Relaxed structures from a DFT study of Bi on Zr's site in HfZrO4 (Cmmm)

They can include metastable forms and reference structures, such as a clean host or a free molecule. Learned potentials proposed many of the starting structures, and made any amorphous part.

A periodic cell (BiHf12O48Zr11, charge +1), relaxed in r2SCAN:
72
Lattice="6.855 -6.8707 0 -6.855 -6.8707 0 0 0 -9.7154" pbc="T T T"
O -4.783 -6.871 -9.714
O -2.068 -6.874 -9.712
Hf 0.036 -6.869 -9.714
O -0.001 -12.422 -8.1
Zr 0.001 -10.306 -8.099
O -3.427 -8.979 -8.099
O 3.428 -8.994 -8.1
O 0.004 -8.191 -8.1
Bi -3.426 -6.874 -8.103
Zr 3.429 -6.874 -8.1
O 0.002 -5.552 -8.101
O -3.424 -4.767 -8.1
O 3.43 -4.751 -8.1
Zr 0.001 -3.434 -8.1
O 0.002 -1.322 -8.1
O -1.347 -10.314 -6.48
O 1.351 -10.301 -6.481
Hf 3.429 -10.281 -6.457
O -4.782 -6.87 -6.49
O -2.07 -6.873 -6.488
Hf 0.036 -6.87 -6.483
O 2.093 -6.871 -6.479
O 4.765 -6.873 -6.479
Hf 6.822 -6.87 -6.484
Hf 3.429 -3.467 -6.457
O -1.347 -3.428 -6.481
O 1.35 -3.446 -6.481
O 0.01 -12.424 -4.863
Zr 0.002 -10.307 -4.861
O -3.429 -8.977 -4.868
O 3.429 -8.984 -4.853
O -0.006 -8.19 -4.864
Zr 3.429 -6.873 -4.853
O -0.007 -5.553 -4.863
O -3.427 -4.767 -4.868
O 3.43 -4.761 -4.853
Zr 0.001 -3.437 -4.862
O 0.011 -1.319 -4.864
Zr -3.426 -6.875 -4.831
Hf -3.426 -10.296 -3.241
O -1.347 -10.303 -3.242
O 1.35 -10.311 -3.241
O -4.763 -6.872 -3.241
O -2.088 -6.873 -3.243
Hf 0.017 -6.871 -3.24
O 2.083 -6.872 -3.242
O 4.775 -6.873 -3.241
Hf 6.842 -6.872 -3.242
Hf -3.425 -3.451 -3.242
O -1.347 -3.438 -3.241
O 1.35 -3.433 -3.241
Zr -3.425 -6.872 -1.654
O 0.009 -12.424 -1.621
Zr 0.002 -10.306 -1.622
O -3.425 -8.978 -1.616
O 3.427 -8.985 -1.63
O -0.006 -8.19 -1.621
Zr 3.429 -6.873 -1.63
O -0.007 -5.553 -1.621
O -3.423 -4.767 -1.615
O 3.429 -4.76 -1.631
Zr 0.001 -3.436 -1.621
O 0.01 -1.319 -1.621
O -1.347 -10.314 -0.003
O 1.351 -10.3 -0.004
Hf 3.429 -10.281 -0.025
O 2.093 -6.871 -0.005
O 4.765 -6.873 -0.004
Hf 6.823 -6.87 0
Hf 3.429 -3.465 -0.026
O -1.348 -3.427 -0.003
O 1.351 -3.445 -0.003

A periodic cell (BiHf12O48Zr11, charge -1), relaxed in r2SCAN:
72
Lattice="6.855 -6.8707 0 -6.855 -6.8707 0 0 0 -9.7154" pbc="T T T"
O 1.351 -10.28 -9.714
O 0.023 -12.415 -8.095
Zr 0.006 -10.299 -8.096
O -3.415 -9.132 -8.094
O 3.436 -8.939 -8.095
O -0.014 -8.182 -8.094
Bi -3.416 -6.873 -8.09
Zr 3.437 -6.87 -8.096
O -0.003 -5.543 -8.098
O 3.437 -4.801 -8.097
O -3.416 -4.606 -8.095
Zr 0.009 -3.428 -8.096
O 0.026 -1.313 -8.095
O -1.333 -10.324 -6.475
O 1.351 -10.281 -6.476
Hf 3.435 -10.267 -6.471
Hf 0.029 -6.86 -6.463
O 2.102 -6.863 -6.471
O 4.77 -6.867 -6.471
Hf 6.843 -6.864 -6.463
Hf 3.436 -3.477 -6.472
O -1.333 -3.411 -6.474
O 1.351 -3.449 -6.474
O -4.855 -6.867 -6.285
O -1.984 -6.84 -6.298
Zr 0.008 -10.3 -4.856
O -3.412 -8.998 -4.872
O -3.42 -4.732 -4.864
Zr 0.009 -3.427 -4.854
O -0.046 -12.403 -4.843
O 3.437 -8.965 -4.832
O 0.056 -8.196 -4.849
Zr -3.416 -6.865 -4.836
Zr 3.437 -6.868 -4.847
O 0.064 -5.531 -4.841
O 3.436 -4.768 -4.827
O -0.046 -1.326 -4.844
Hf -3.417 -10.281 -3.237
O -1.336 -10.266 -3.237
O 1.355 -10.33 -3.239
Hf -6.85 -6.866 -3.237
O -4.787 -6.866 -3.24
O -2.048 -6.867 -3.236
Hf 0.014 -6.867 -3.238
O 2.096 -6.871 -3.239
O 4.777 -6.866 -3.237
O -1.338 -3.462 -3.237
Hf -3.419 -3.443 -3.237
O 1.357 -3.392 -3.239
O -0.044 -12.403 -1.632
Zr 0.01 -10.3 -1.62
O -3.418 -8.999 -1.605
O 3.435 -8.964 -1.643
O 0.063 -8.197 -1.631
Zr -3.421 -6.865 -1.634
Zr 3.435 -6.867 -1.628
O 0.065 -5.531 -1.635
O 3.435 -4.767 -1.647
O -3.422 -4.732 -1.61
Zr 0.011 -3.428 -1.621
O -0.044 -1.326 -1.631
O -4.857 -6.865 -0.188
O -1.982 -6.856 -0.188
O -1.333 -10.321 -0.002
Hf 3.436 -10.266 -0.004
Hf 0.028 -6.863 -0.014
O 2.103 -6.866 -0.005
O 4.769 -6.867 -0.005
Hf 6.844 -6.864 -0.012
Hf 3.436 -3.474 -0.004
O -1.333 -3.411 -0.002
O 1.351 -3.449 -0.001

A periodic cell (BiHf12O48Zr11, atomic moments summing to 0.9 μB), relaxed in r2SCAN:
72
Lattice="6.855 -6.8707 0 -6.855 -6.8707 0 0 0 -9.7154" pbc="T T T"
O 0.009 -12.423 -8.1
Zr 0.002 -10.307 -8.1
O -3.426 -9.074 -8.1
O 3.429 -8.967 -8.1
O -0.006 -8.191 -8.1
Bi -3.426 -6.872 -8.1
Zr 3.429 -6.873 -8.1
O -0.007 -5.552 -8.1
O 3.429 -4.778 -8.1
O -3.425 -4.671 -8.1
Zr 0.001 -3.436 -8.1
O 0.01 -1.321 -8.1
O -1.343 -10.323 -6.479
O 1.347 -10.293 -6.479
Hf 3.429 -10.27 -6.464
Hf 0.031 -6.871 -6.475
O 2.096 -6.872 -6.477
O 4.762 -6.872 -6.477
Hf 6.827 -6.871 -6.475
O 1.347 -3.452 -6.479
Hf 3.429 -3.476 -6.464
O -1.343 -3.421 -6.479
O -4.83 -6.871 -6.374
O -2.021 -6.873 -6.374
O -0.024 -12.417 -4.854
Zr 0.002 -10.307 -4.86
O -3.427 -8.993 -4.87
O 0.027 -8.197 -4.855
Zr 3.429 -6.873 -4.853
O 0.027 -5.546 -4.855
O -3.427 -4.752 -4.87
Zr 0.001 -3.437 -4.86
O -0.023 -1.327 -4.854
O 3.429 -8.976 -4.842
Zr -3.425 -6.873 -4.833
O 3.43 -4.769 -4.842
Hf -3.426 -10.294 -3.242
O -1.346 -10.289 -3.242
O 1.349 -10.326 -3.242
O -4.783 -6.872 -3.242
O -2.069 -6.872 -3.242
Hf 0.015 -6.872 -3.241
O 2.086 -6.872 -3.242
O 4.772 -6.873 -3.241
Hf 6.843 -6.872 -3.241
Hf -3.426 -3.452 -3.242
O -1.346 -3.454 -3.242
O 1.349 -3.418 -3.242
Zr -3.426 -6.872 -1.651
O -0.024 -12.417 -1.629
Zr 0.002 -10.307 -1.623
O -3.425 -8.993 -1.614
O 3.428 -8.976 -1.642
O 0.027 -8.197 -1.629
Zr 3.429 -6.873 -1.631
O 0.027 -5.546 -1.629
O -3.424 -4.752 -1.615
O 3.428 -4.769 -1.642
Zr 0.001 -3.436 -1.623
O -0.023 -1.327 -1.629
O -4.831 -6.872 -0.111
O -2.021 -6.873 -0.11
O -1.344 -10.323 -0.005
O 1.347 -10.292 -0.005
Hf 3.429 -10.269 -0.02
Hf 0.031 -6.871 -0.008
O 2.096 -6.872 -0.007
O 4.762 -6.873 -0.007
Hf 6.827 -6.871 -0.009
O 1.347 -3.452 -0.005
Hf 3.429 -3.475 -0.02
O -1.344 -3.42 -0.005

A periodic cell (BiHf24O96Zr23, charge +1), relaxed in r2SCAN:
144
Lattice="-13.71 0 0 -6.855 -6.8707 9.7154 -6.855 6.8707 9.7154" pbc="T T T"
Hf -6.823 0 0.004
O -4.769 0 -0.001
O -2.087 0 -0.001
Hf -0.032 0 0.004
Bi -10.282 0 1.619
Zr -3.427 0 1.619
O -15.796 0 3.24
Hf -13.742 0 3.234
O -11.637 0.001 3.245
O -8.928 0 3.246
Hf -6.823 0 3.235
O -4.769 0 3.24
Zr -13.709 -3.436 4.857
Zr -6.856 -3.436 4.857
O -10.284 -2.107 4.86
O -3.427 -2.112 4.856
O -13.702 -1.319 4.853
O -6.862 -1.319 4.853
Zr -17.137 0 4.868
Zr -10.283 0 4.92
O -13.702 1.319 4.853
O -6.862 1.319 4.853
O -10.283 2.107 4.86
O -3.427 2.112 4.856
Zr -13.709 3.436 4.857
Hf -17.137 -3.44 6.462
O -15.057 -3.437 6.474
O -12.363 -3.433 6.479
Hf -10.282 -3.43 6.492
O -8.202 -3.433 6.479
O -5.508 -3.438 6.475
O -15.793 0 6.48
Hf -13.717 0 6.476
O -11.626 0 6.485
O -8.938 0 6.484
Hf -6.847 0 6.476
O -4.771 0 6.48
Hf -17.137 3.44 6.462
O -15.057 3.438 6.474
O -12.363 3.433 6.479
Hf -10.282 3.43 6.492
O -8.202 3.434 6.479
O -5.508 3.437 6.475
O -13.718 -5.551 8.101
O -6.848 -5.551 8.101
O -17.137 -4.764 8.094
O -10.283 -4.759 8.098
Zr -13.711 -3.434 8.097
Zr -6.854 -3.434 8.097
O -17.138 -2.114 8.087
O -10.283 -2.11 8.104
O -13.711 -1.321 8.094
O -6.854 -1.321 8.094
Zr -17.137 0 8.1
Zr -10.282 0 8.121
O -13.711 1.321 8.094
O -6.854 1.321 8.094
O -17.137 2.114 8.087
O -10.282 2.11 8.104
Zr -13.711 3.435 8.096
Zr -6.854 3.435 8.097
O -17.137 4.764 8.094
O -10.283 4.759 8.098
O -13.717 5.552 8.1
O -6.847 5.552 8.101
O -19.213 -3.432 9.714
Hf -17.137 -3.413 9.685
O -15.062 -3.431 9.713
O -12.366 -3.438 9.718
Hf -10.283 -3.438 9.722
O -8.199 -3.438 9.717
Hf -20.562 0 9.716
O -18.48 0 9.717
O -15.795 0 9.717
Hf -13.713 0.001 9.715
O -11.63 0 9.72
O -8.935 0 9.72
O -19.213 3.432 9.713
Hf -17.137 3.413 9.685
O -15.062 3.432 9.713
O -12.366 3.438 9.718
Hf -10.283 3.438 9.721
O -8.199 3.438 9.717
O -20.565 -5.55 11.335
O -13.711 -5.55 11.335
O -17.137 -4.76 11.335
O -10.282 -4.763 11.335
Zr -20.56 -3.43 11.335
Zr -13.715 -3.43 11.335
O -17.138 -2.13 11.334
O -10.283 -2.112 11.335
O -20.562 -1.321 11.335
O -13.713 -1.321 11.335
Zr -17.137 0 11.335
Zr -10.282 0 11.334
O -20.562 1.322 11.335
O -13.713 1.322 11.335
O -17.137 2.13 11.335
O -10.282 2.113 11.335
Zr -20.56 3.431 11.335
Zr -13.715 3.431 11.335
O -17.138 4.76 11.335
O -10.283 4.763 11.335
O -20.564 5.551 11.335
O -13.71 5.55 11.335
Hf -10.282 -3.438 12.948
O -22.645 0 12.949
O -11.63 0 12.949
Hf -10.282 3.438 12.948
O -21.909 -3.438 12.952
O -19.213 -3.432 12.956
Hf -17.137 -3.414 12.984
O -15.062 -3.432 12.956
O -12.366 -3.438 12.952
Hf -20.562 0 12.954
O -18.48 0 12.953
O -15.795 0 12.953
Hf -13.713 0.001 12.954
O -21.909 3.438 12.952
O -19.213 3.432 12.956
Hf -17.137 3.412 12.984
O -15.062 3.433 12.956
O -12.366 3.438 12.952
Zr -10.283 0 14.547
Zr -13.711 -3.434 14.573
O -17.137 -2.114 14.582
O -10.283 -2.11 14.565
O -20.563 -1.321 14.575
O -13.711 -1.321 14.575
Zr -17.137 0 14.569
O -20.564 1.322 14.575
O -13.711 1.322 14.575
O -17.137 2.114 14.582
O -10.282 2.11 14.565
O -22.649 0 16.184
Hf -20.557 0 16.193
O -18.481 0 16.19
O -15.793 0 16.19
Hf -13.718 0 16.193
O -11.626 0 16.185
Zr -23.992 0 17.749
Zr -17.137 0 17.802
O -25.347 0 19.424
O -22.638 -0.001 19.424

A periodic cell (BiHf24O96Zr23, charge -1), relaxed in r2SCAN:
144
Lattice="-13.71 0 0 -6.855 -6.8707 9.7154 -6.855 6.8707 9.7154" pbc="T T T"
O -4.762 0 0
O -2.094 0.001 0
Bi -10.284 -0.001 1.62
Zr -3.428 0.001 1.619
O -15.804 0 3.238
O -4.763 0 3.239
Hf -13.724 0.001 3.252
Hf -6.843 0.001 3.251
O -11.714 0 3.44
O -8.854 0.005 3.436
Zr -13.717 -3.432 4.858
Zr -6.849 -3.432 4.858
O -10.281 -2.131 4.858
O -3.428 -2.113 4.854
O -13.759 -1.33 4.875
O -6.809 -1.33 4.874
Zr -17.137 0.001 4.862
Zr -10.282 0 4.889
O -13.76 1.331 4.875
O -6.806 1.331 4.875
O -10.283 2.132 4.859
O -3.428 2.114 4.855
Zr -13.717 3.433 4.858
Zr -6.848 3.433 4.858
O -15.056 -3.45 6.482
Hf -17.137 -3.441 6.478
O -12.364 -3.419 6.472
Hf -10.283 -3.428 6.476
O -8.201 -3.419 6.472
O -5.509 -3.45 6.481
O -15.794 0 6.481
Hf -13.714 0 6.482
O -11.642 0 6.522
O -8.924 0 6.524
Hf -6.851 0 6.482
O -4.771 0 6.48
Hf -17.137 3.442 6.478
O -12.364 3.42 6.472
Hf -10.283 3.43 6.476
O -8.201 3.42 6.472
O -15.056 3.452 6.482
O -5.509 3.452 6.482
O -13.661 -5.54 8.078
O -6.905 -5.54 8.078
O -10.283 -4.757 8.099
O -17.138 -4.739 8.095
Zr -13.703 -3.438 8.095
Zr -6.861 -3.438 8.095
O -17.138 -2.099 8.071
O -10.283 -2.115 8.107
O -13.716 -1.324 8.102
O -6.849 -1.324 8.102
Zr -17.138 0 8.093
Zr -10.283 0.001 8.104
O -13.716 1.324 8.102
O -6.85 1.325 8.102
O -17.138 2.099 8.07
O -10.283 2.116 8.107
Zr -13.704 3.439 8.095
Zr -6.862 3.439 8.095
O -17.137 4.74 8.096
O -10.283 4.758 8.099
O -13.662 5.541 8.079
O -6.905 5.541 8.079
O -19.222 -3.422 9.705
Hf -17.138 -3.404 9.71
O -15.053 -3.421 9.705
O -12.364 -3.439 9.725
Hf -10.283 -3.439 9.717
O -8.201 -3.439 9.725
Hf -20.56 0 9.716
O -18.486 0.001 9.711
O -15.79 0 9.711
Hf -13.715 0 9.716
O -11.632 0.001 9.725
O -8.934 0 9.725
O -19.222 3.422 9.705
Hf -17.138 3.402 9.71
O -15.053 3.421 9.705
O -12.365 3.44 9.725
Hf -10.283 3.44 9.718
O -8.201 3.44 9.725
O -20.539 -5.552 11.335
O -13.735 -5.552 11.334
O -10.283 -4.759 11.334
O -17.137 -4.612 11.335
Zr -20.551 -3.437 11.334
Zr -13.724 -3.437 11.334
O -17.138 -2.073 11.335
O -10.283 -2.113 11.335
O -20.558 -1.324 11.335
O -13.717 -1.324 11.335
Zr -17.137 -0.001 11.335
Zr -10.283 0.001 11.334
O -20.559 1.325 11.334
O -13.717 1.325 11.334
O -17.138 2.073 11.335
O -10.283 2.114 11.334
Zr -20.551 3.438 11.334
Zr -13.724 3.438 11.334
O -17.136 4.611 11.335
O -10.283 4.761 11.335
O -20.538 5.553 11.335
O -13.739 5.553 11.335
O -21.911 -3.439 12.944
O -12.364 -3.439 12.944
O -22.643 0.001 12.944
O -11.632 0.001 12.944
O -21.911 3.44 12.944
O -12.365 3.441 12.944
O -19.222 -3.421 12.964
Hf -17.138 -3.403 12.96
O -15.053 -3.421 12.964
Hf -10.283 -3.439 12.952
Hf -20.56 0 12.953
O -18.486 0.001 12.958
O -15.79 0.001 12.958
Hf -13.715 0.001 12.953
O -19.222 3.422 12.964
Hf -17.138 3.401 12.96
O -15.053 3.42 12.964
Hf -10.283 3.44 12.952
O -17.137 -2.099 14.598
O -10.283 -2.115 14.562
O -20.559 -1.324 14.567
O -13.716 -1.324 14.567
Zr -17.138 0 14.576
Zr -10.283 0.001 14.565
O -20.559 1.325 14.567
O -13.716 1.325 14.568
O -17.138 2.099 14.599
O -10.282 2.116 14.562
O -22.634 0 16.146
O -11.641 0.001 16.146
Hf -20.562 0 16.187
O -18.481 0 16.188
O -15.794 0 16.189
Hf -13.714 0 16.187
Zr -23.993 0 17.782
Zr -17.138 0.001 17.807
O -25.424 0.001 19.229
O -22.563 0.003 19.232
Hf -20.553 0.001 19.417
Hf -13.723 0.001 19.417

A periodic cell (BiHf24O96Zr23, atomic moments summing to 0.9 μB), relaxed in r2SCAN:
144
Lattice="-13.71 0 0 -6.855 -6.8707 9.7154 -6.855 6.8707 9.7154" pbc="T T T"
O -4.764 0 0
O -2.091 0 0
Bi -10.282 0 1.619
Zr -3.427 0 1.619
O -15.801 0 3.239
Hf -13.732 0 3.243
Hf -6.833 0 3.244
O -4.764 0 3.239
O -11.677 0.001 3.347
O -8.887 0 3.348
Zr -13.713 -3.434 4.858
Zr -6.852 -3.434 4.858
O -10.283 -2.12 4.861
O -3.427 -2.113 4.855
O -13.731 -1.325 4.866
O -6.833 -1.325 4.866
Zr -17.137 0 4.863
Zr -10.282 0 4.904
O -13.732 1.324 4.867
O -6.833 1.324 4.867
O -10.283 2.12 4.861
O -3.427 2.113 4.855
Zr -13.713 3.434 4.858
Zr -6.852 3.434 4.858
Hf -17.137 -3.441 6.469
O -15.057 -3.443 6.478
O -12.363 -3.428 6.475
Hf -10.282 -3.43 6.485
O -8.202 -3.427 6.475
O -5.508 -3.444 6.479
O -15.794 0 6.479
Hf -13.716 0 6.481
O -11.633 0 6.507
O -8.932 0 6.507
Hf -6.849 0 6.481
O -4.771 0 6.479
Hf -17.137 3.441 6.469
O -15.057 3.443 6.478
O -12.363 3.427 6.475
Hf -10.282 3.43 6.485
O -8.202 3.428 6.475
O -5.508 3.443 6.479
O -13.688 -5.546 8.088
O -6.877 -5.546 8.088
O -17.137 -4.751 8.093
O -10.283 -4.758 8.098
Zr -13.707 -3.437 8.095
Zr -6.858 -3.437 8.095
O -17.138 -2.105 8.077
O -10.283 -2.113 8.105
O -13.712 -1.324 8.099
O -6.852 -1.324 8.099
Zr -17.137 0 8.096
Zr -10.283 0 8.118
O -13.713 1.323 8.099
O -6.853 1.323 8.099
O -17.137 2.104 8.076
O -10.282 2.112 8.105
Zr -13.707 3.437 8.095
Zr -6.858 3.437 8.095
O -17.137 4.75 8.093
O -10.283 4.758 8.099
O -13.688 5.546 8.087
O -6.877 5.546 8.087
O -19.219 -3.426 9.709
Hf -17.137 -3.405 9.695
O -15.056 -3.426 9.709
O -12.365 -3.439 9.721
Hf -10.283 -3.439 9.719
O -8.2 -3.439 9.72
Hf -20.561 0 9.716
O -18.482 0 9.713
O -15.793 0 9.714
Hf -13.714 0 9.716
O -11.632 0 9.724
O -8.933 0 9.724
O -19.219 3.426 9.709
Hf -17.137 3.405 9.695
O -15.056 3.426 9.709
O -12.365 3.439 9.72
Hf -10.283 3.439 9.719
O -8.2 3.439 9.72
O -20.551 -5.551 11.335
O -13.725 -5.551 11.335
O -10.282 -4.761 11.335
O -17.137 -4.679 11.335
Zr -20.556 -3.434 11.334
Zr -13.719 -3.434 11.334
O -17.138 -2.099 11.335
O -10.283 -2.113 11.335
O -20.561 -1.323 11.335
O -13.714 -1.323 11.335
Zr -17.137 0 11.335
Zr -10.282 0 11.335
O -20.561 1.323 11.335
O -13.714 1.323 11.335
O -17.137 2.099 11.335
O -10.282 2.113 11.335
Zr -20.556 3.434 11.334
Zr -13.719 3.434 11.335
O -17.138 4.678 11.335
O -10.283 4.761 11.335
O -20.55 5.55 11.335
O -13.724 5.55 11.335
O -21.91 -3.439 12.949
O -12.364 -3.439 12.949
Hf -10.283 -3.439 12.95
O -22.643 0 12.945
O -11.632 0 12.945
O -21.91 3.439 12.949
O -12.364 3.439 12.949
Hf -10.282 3.439 12.95
O -19.219 -3.426 12.96
Hf -17.137 -3.405 12.975
O -15.056 -3.426 12.96
Hf -20.561 0 12.953
O -18.482 0 12.956
O -15.793 0 12.956
Hf -13.714 0 12.953
O -19.219 3.425 12.96
Hf -17.137 3.405 12.975
O -15.056 3.426 12.96
O -17.137 -2.105 14.592
O -10.283 -2.113 14.564
O -20.562 -1.324 14.57
O -13.712 -1.324 14.57
Zr -17.137 0 14.573
Zr -10.283 0 14.552
O -20.562 1.324 14.57
O -13.713 1.324 14.57
O -17.137 2.105 14.593
O -10.282 2.112 14.564
O -22.642 0 16.163
Hf -20.559 0 16.188
O -18.481 0 16.19
O -15.794 0 16.19
Hf -13.716 0 16.188
O -11.633 0 16.163
Zr -23.993 0 17.766
Zr -17.137 0 17.806
O -25.388 0 19.322
O -22.597 -0.001 19.323
Hf -20.543 0 19.426
Hf -13.732 0 19.426

A periodic cell (BiHf12O48Zr11, charge +1), relaxed in HSE06:
72
Lattice="6.855 -6.8707 0 -6.855 -6.8707 0 0 0 -9.7154" pbc="T T T"
O -4.758 -6.871 -9.698
O -2.094 -6.873 -9.697
Hf 0.034 -6.871 -9.714
O 0 -12.416 -8.1
Zr 0.001 -10.306 -8.1
O -3.427 -8.954 -8.1
O 3.429 -8.988 -8.1
O 0.003 -8.198 -8.099
Bi -3.426 -6.872 -8.096
Zr 3.429 -6.873 -8.1
O 0.002 -5.545 -8.1
O -3.425 -4.79 -8.101
O 3.43 -4.756 -8.1
Zr 0.002 -3.434 -8.099
O 0.002 -1.327 -8.1
O -1.335 -10.312 -6.481
O 1.338 -10.303 -6.481
Hf 3.429 -10.285 -6.46
O -4.76 -6.871 -6.501
O -2.091 -6.873 -6.5
Hf 0.033 -6.872 -6.483
O 2.103 -6.871 -6.481
O 4.755 -6.873 -6.481
Hf 6.824 -6.871 -6.483
Hf 3.429 -3.462 -6.461
O -1.335 -3.431 -6.48
O 1.339 -3.443 -6.48
O 0.01 -12.417 -4.864
Zr 0.002 -10.307 -4.861
O -3.428 -8.969 -4.869
O 3.429 -8.98 -4.856
O -0.007 -8.197 -4.864
Zr 3.429 -6.873 -4.857
O -0.008 -5.546 -4.864
O -3.427 -4.775 -4.868
O 3.43 -4.766 -4.856
Zr 0.002 -3.436 -4.861
O 0.012 -1.326 -4.864
Zr -3.426 -6.874 -4.822
Hf -3.426 -10.294 -3.241
O -1.335 -10.306 -3.242
O 1.338 -10.309 -3.242
O -4.755 -6.872 -3.242
O -2.096 -6.873 -3.244
Hf 0.018 -6.873 -3.242
O 2.098 -6.872 -3.243
O 4.76 -6.873 -3.242
Hf 6.841 -6.872 -3.242
Hf -3.426 -3.451 -3.241
O -1.335 -3.437 -3.243
O 1.339 -3.436 -3.242
Zr -3.425 -6.873 -1.665
O 0.011 -12.417 -1.62
Zr 0.002 -10.306 -1.623
O -3.425 -8.969 -1.615
O 3.428 -8.978 -1.629
O -0.008 -8.197 -1.62
Zr 3.429 -6.873 -1.627
O -0.009 -5.547 -1.62
O -3.424 -4.777 -1.615
O 3.429 -4.766 -1.629
Zr 0.002 -3.436 -1.623
O 0.012 -1.326 -1.62
O -1.336 -10.312 -0.004
O 1.339 -10.303 -0.003
Hf 3.429 -10.283 -0.024
O 2.103 -6.871 -0.003
O 4.755 -6.873 -0.003
Hf 6.825 -6.871 -0.001
Hf 3.429 -3.462 -0.023
O -1.335 -3.431 -0.004
O 1.338 -3.442 -0.004

A periodic cell (BiHf12O48Zr11, charge -1), relaxed in HSE06:
72
Lattice="6.855 -6.8707 0 -6.855 -6.8707 0 0 0 -9.7154" pbc="T T T"
O 1.339 -10.28 -9.714
O 0.023 -12.408 -8.095
Zr 0.006 -10.299 -8.096
O -3.415 -9.125 -8.094
O 3.436 -8.932 -8.095
O -0.014 -8.189 -8.095
Bi -3.416 -6.873 -8.09
Zr 3.437 -6.87 -8.096
O -0.002 -5.536 -8.098
O 3.437 -4.808 -8.097
O -3.416 -4.613 -8.095
Zr 0.009 -3.428 -8.096
O 0.026 -1.32 -8.095
O -1.321 -10.324 -6.475
O 1.338 -10.281 -6.476
Hf 3.435 -10.267 -6.471
Hf 0.029 -6.86 -6.463
O 2.115 -6.863 -6.47
O 4.757 -6.867 -6.471
Hf 6.843 -6.864 -6.463
Hf 3.436 -3.477 -6.472
O -1.321 -3.411 -6.474
O 1.339 -3.45 -6.474
O -4.843 -6.867 -6.284
O -1.997 -6.84 -6.298
Zr 0.008 -10.3 -4.856
O -3.412 -8.992 -4.872
O -3.42 -4.739 -4.864
Zr 0.009 -3.427 -4.854
O -0.046 -12.396 -4.843
O 3.437 -8.958 -4.832
O 0.056 -8.203 -4.849
Zr -3.416 -6.865 -4.836
Zr 3.437 -6.868 -4.847
O 0.064 -5.524 -4.841
O 3.436 -4.774 -4.827
O -0.046 -1.332 -4.844
Hf -3.417 -10.281 -3.237
O -1.324 -10.266 -3.237
O 1.343 -10.33 -3.239
Hf -6.85 -6.866 -3.237
O -4.775 -6.866 -3.24
O -2.06 -6.867 -3.236
Hf 0.014 -6.867 -3.238
O 2.108 -6.871 -3.239
O 4.765 -6.866 -3.237
O -1.326 -3.462 -3.237
Hf -3.419 -3.443 -3.237
O 1.345 -3.392 -3.239
O -0.044 -12.396 -1.632
Zr 0.01 -10.3 -1.62
O -3.418 -8.992 -1.605
O 3.435 -8.958 -1.643
O 0.063 -8.204 -1.631
Zr -3.421 -6.865 -1.634
Zr 3.435 -6.867 -1.628
O 0.065 -5.524 -1.635
O 3.435 -4.774 -1.647
O -3.422 -4.739 -1.61
Zr 0.011 -3.428 -1.621
O -0.044 -1.333 -1.631
O -4.844 -6.865 -0.188
O -1.995 -6.856 -0.188
O -1.321 -10.321 -0.002
Hf 3.436 -10.266 -0.004
Hf 0.028 -6.863 -0.014
O 2.115 -6.866 -0.005
O 4.757 -6.867 -0.005
Hf 6.844 -6.864 -0.012
Hf 3.436 -3.474 -0.004
O -1.321 -3.411 -0.002
O 1.339 -3.449 -0.001

A periodic cell (BiHf12O48Zr11, net moment 1 μB), relaxed in HSE06:
72
Lattice="6.855 -6.8707 0 -6.855 -6.8707 0 0 0 -9.7154" pbc="T T T"
O 0.016 -12.409 -8.097
Zr 0.009 -10.3 -8.096
O -3.417 -9.043 -8.096
O 3.437 -8.955 -8.096
O 0.001 -8.192 -8.096
Bi -3.418 -6.866 -8.096
Zr 3.437 -6.865 -8.096
O 0.002 -5.538 -8.097
O 3.437 -4.776 -8.097
O -3.417 -4.688 -8.097
Zr 0.009 -3.43 -8.097
O 0.017 -1.321 -8.096
O -1.324 -10.313 -6.476
O 1.343 -10.288 -6.476
Hf 3.437 -10.269 -6.463
Hf 0.035 -6.865 -6.472
O 2.113 -6.864 -6.474
O 4.761 -6.865 -6.474
Hf 6.839 -6.865 -6.472
Hf 3.437 -3.462 -6.463
O -1.324 -3.417 -6.476
O 1.343 -3.443 -6.476
O -4.8 -6.864 -6.388
O -2.035 -6.864 -6.387
O -0.014 -12.403 -4.852
Zr 0.01 -10.3 -4.857
O -3.418 -8.978 -4.866
O 0.033 -8.197 -4.853
O 0.033 -5.533 -4.852
O -3.418 -4.752 -4.865
Zr 0.009 -3.43 -4.857
O -0.014 -1.326 -4.853
O 3.438 -8.963 -4.843
Zr -3.417 -6.865 -4.834
Zr 3.437 -6.865 -4.85
O 3.437 -4.767 -4.842
Hf 0 -13.736 -3.238
Hf -3.418 -10.287 -3.238
O -1.326 -10.282 -3.239
O 1.345 -10.317 -3.239
O -4.76 -6.865 -3.239
O -2.076 -6.865 -3.239
Hf 0.019 -6.865 -3.238
O 2.106 -6.865 -3.239
O 4.768 -6.865 -3.238
Hf -3.418 -3.442 -3.238
O -1.326 -3.447 -3.239
O 1.345 -3.412 -3.239
O -0.014 -12.403 -1.625
Zr 0.01 -10.3 -1.62
O -3.418 -8.978 -1.612
O 3.436 -8.963 -1.635
O 0.034 -8.197 -1.625
Zr -3.419 -6.865 -1.644
Zr 3.437 -6.865 -1.627
O 0.033 -5.533 -1.625
O -3.418 -4.752 -1.613
O 3.436 -4.767 -1.635
Zr 0.01 -3.429 -1.62
O -0.014 -1.326 -1.625
O -4.801 -6.864 -0.09
O -2.035 -6.865 -0.091
O -1.324 -10.313 -0.002
O 1.343 -10.288 -0.001
Hf 3.437 -10.269 -0.014
Hf 0.035 -6.865 -0.005
O 2.113 -6.865 -0.003
O 4.761 -6.865 -0.003
Hf 6.839 -6.865 -0.005
Hf 3.437 -3.462 -0.014
O -1.324 -3.416 -0.002
O 1.343 -3.442 -0.001
